Crystal record: V2SnO6 (P-31m)

The starting structure is a calculated one, made by putting other elements into a structure from the Materials Project or the Crystallography Open Database and relaxing it with the learned potential PET-OMat.

We optimised the atoms and lattice with plane-wave r2SCAN in our DFT code, keeping the symmetry. For comparison we relaxed it with PBEsol (our DFT code).

Computing times, on virtual CPUs of a shared AMD EPYC server
Method | k-points | One run
r2SCAN (our DFT code) | 8×8×7 | 54 s on 1 CPU
r2SCAN (VASP) | 8×8×7 | not given
PBEsol (our DFT code) | 8×8×7 | 35 s on 1 CPU
LAK (VASP) | 8×8×7 | not given
TM (VASP) | 8×8×7 | not given
HSE06 (VASP) | 4×4×4 | not given
RPA@r2SCAN (VASP) | n/a | not given
One run is the wall time to compute the 9-atom cell from scratch, at fixed geometry with those k-points, plus any analysis of its bands, orbitals and charges, which differs between methods. The RPA's time for a cell covers about twenty starts of its program, on the primitive cell and several k-meshes, which count as one run.

r2SCAN tends to overstate a metal's moments. r2SCAN often misses the gap of magnetic compounds like this one. The density of states is a broadened average over interpolated bands, and can be 20% or more from the value at the Fermi level itself. The spins were started parallel.

Property | Method and value
Formation energy (eV/atom) | r2SCAN gives −2.322, PBEsol gives −2.162
Spin moment per atom (μB) | r2SCAN gives 0.22, PBEsol gives 0.19
Volume per atom (Å³) | r2SCAN gives 10.38, PBEsol gives 10.37
Density of states within 0.4 eV of E_F (states/eV per atom) | r2SCAN gives 0.42, PBEsol gives 0.50

It has no band gap in r2SCAN, and the states at the Fermi level are mainly V d. The hybrid HSE06 in our DFT code has no result, as its electronic state failed the program's own checks.

At 0 K, PBEsol finds it unstable, with imaginary vibration at the zone centre (down to 220i cm⁻¹). The RPA's numerical error is about 5 meV per atom in a crystal with a clear gap and 15 in one without (40 in a magnetic metal), or at times three times that, so it doesn't resolve smaller differences. Per V atom, the RPA's numerical error is 4.5 times as large. In RPA@r2SCAN (VASP), at the r2SCAN geometry, this crystal's formation energy from the elements is −2.231 eV/atom, and a state without spin lies 126 meV per V atom higher.

The crystal is trigonal (P-31m). Its primitive cell in JSON:
{"lattice_angstrom": [[4.8862, 0.0, 0.0], [-2.4431, 4.2315, 0.0], [0.0, 0.0, 4.5189]], "species": ["O", "O", "O", "O", "O", "O", "V", "V", "Sn"], "fractional": [[0.3463, 0.0, 0.2655], [0.6537, 0.0, 0.7345], [0.0, 0.3463, 0.2655], [0.0, 0.6537, 0.7345], [0.6537, 0.6537, 0.2655], [0.3463, 0.3463, 0.7345], [0.3333, 0.6667, 0.5], [0.6667, 0.3333, 0.5], [0.0, 0.0, 0.0]]}